Crystal record: Sr2ZrPbO6 (R3)

Sr2ZrPbO6 was modelled from Ca2ZrPbO6 (R3) by replacing Ca by Sr.

How was it computed?
PBEsol: plane-wave DFT, gave the structure
HSE06: hybrid DFT, relaxed for itself
SevenNet-l3i5: machine-learned potential, relaxed for itself

Computing times, on virtual CPUs of a shared AMD EPYC server
Method | k-points | One run
PBEsol | 5×5×5 | 26 s on 1 CPU
r2SCAN | 5×5×5 | 19 s on 1 CPU
DSH | 3×3×3 | 65 s on 1 CPU
HSE06 | 3×3×3 | 56 s on 1 CPU
SevenNet-l3i5 | n/a | under 1 s on 1 CPU
One run is the wall time to compute the 10-atom cell from scratch, at fixed geometry with those k-points, plus any analysis of its bands, orbitals and charges, which differs between methods. One run of DSH leaves out the run for its permittivity. Semilocal runs correct the energies, forces and stresses of HSE06 for a coarse k-mesh, and a single run's time leaves them out.

Spin-orbit coupling is left out of the properties listed below, though the crystal holds Pb. The HSE06 k-mesh is coarse, which can put its gap about 0.05 eV off.

Where are the atoms?
The crystal is trigonal (R3). Its primitive cell in JSON:
{"lattice_angstrom": [[2.9373, 1.6959, 4.7577], [-2.9373, 1.6959, 4.7577], [0.0, -3.3917, 4.7577]], "species": ["O", "O", "O", "O", "O", "O", "Sr", "Sr", "Zr", "Pb"], "fractional": [[0.9611, 0.5379, 0.1164], [0.5379, 0.1164, 0.9611], [0.1164, 0.9611, 0.5379], [0.0511, 0.4492, 0.6073], [0.4492, 0.6073, 0.0511], [0.6073, 0.0511, 0.4492], [0.0225, 0.0225, 0.0225], [0.5219, 0.5219, 0.5219], [0.2811, 0.2811, 0.2811], [0.7813, 0.7813, 0.7813]]}

What is known of its stability?
At 0 K, PBEsol finds no imaginary vibration at the zone centre, though HSE06 finds a vibration that is very soft or unstable. r2SCAN in a DFT program relaxes the crystal into a higher symmetry, or very nearly so.

What does the calculation predict?
Band gap (eV): PBEsol gives 2.47, HSE06 gives 4.03
Formation energy (eV/atom): PBEsol gives −2.577, HSE06 gives −2.552, SevenNet-l3i5 gives −2.482
Volume per atom (Å³): PBEsol gives 14.22, HSE06 gives 14.19, SevenNet-l3i5 gives 14.89
Mean static permittivity: PBEsol gives 37.5

In PBEsol the gap is indirect; the valence edge is mainly O p; the conduction edge is mainly Pb s, O p and Zr d. The hybrid DSH in a DFT program disagrees on the band gap, giving 5.06 eV.